Cs2Ag2TiTe4 (P42/mcm)

This crystal was modelled from Cs2Ag2TiS4 (P42/mcm) by replacing S by Te.

How was it computed?
We optimised the atoms and lattice with plane-wave PBEsol in VASP, keeping the symmetry. We then ran the hybrid HSE06 (VASP) on the result. For comparison we relaxed it with the machine-learned potential PET-MAD-S 1.6.

Computing times, on virtual CPUs of a shared Intel Xeon server
Method | k-points | One run
PBEsol (VASP) | 3×3×2 | 7.2 min on 1 CPU
r2SCAN (VASP) | 3×3×2 | 5.3 min on 4 CPUs
HSE06 (VASP) | 2×2×1 | 4.8 min on 4 CPUs
PET-MAD-S 1.6 | n/a | under 1 s on 1 CPU
One run is the wall time to compute the 18-atom cell from scratch, at fixed geometry with those k-points, plus any analysis of its bands, orbitals and charges, which differs between methods.

Spin-orbit coupling is left out of the properties listed below, though the crystal holds Te.

What does the calculation predict?
Property | PBEsol | HSE06 | PET-MAD-S 1.6
Band gap (eV) | 0.88 | 1.51 | n/a
Formation energy (eV/atom) | −0.718 | n/a | −0.901
Volume per atom (Å³) | 34.25 | n/a | 35.84
Bulk modulus (GPa) | 22 | n/a | 20
Harmonic-mean electron mass (m_e) | 0.874 | n/a | n/a

In PBEsol the gap is indirect; the valence edge is mainly Te p.

What is known of its stability?
At 0 K, PBEsol finds no imaginary vibration at the zone centre.

Where are the atoms?
The crystal is tetragonal (P42/mcm). Its primitive cell in POSCAR format:
Cs2Ag2TiTe4
1.0
6.4127 0 0
0 6.4127 0
0 0 14.9917
Te Ti Ag Cs
8 2 4 4
Direct
0.7325 0.7325 0.6452
0.2675 0.2675 0.6452
0.7325 0.7325 0.3548
0.7325 0.2675 0.1452
0.2675 0.7325 0.8548
0.2675 0.2675 0.3548
0.2675 0.7325 0.1452
0.7325 0.2675 0.8548
0.5 0.5 0.75
0.5 0.5 0.25
0 0.5 0.75
0.5 0 0.75
0 0.5 0.25
0.5 0 0.25
0.7614 0.7614 0
0.2386 0.7614 0.5
0.7614 0.2386 0.5
0.2386 0.2386 0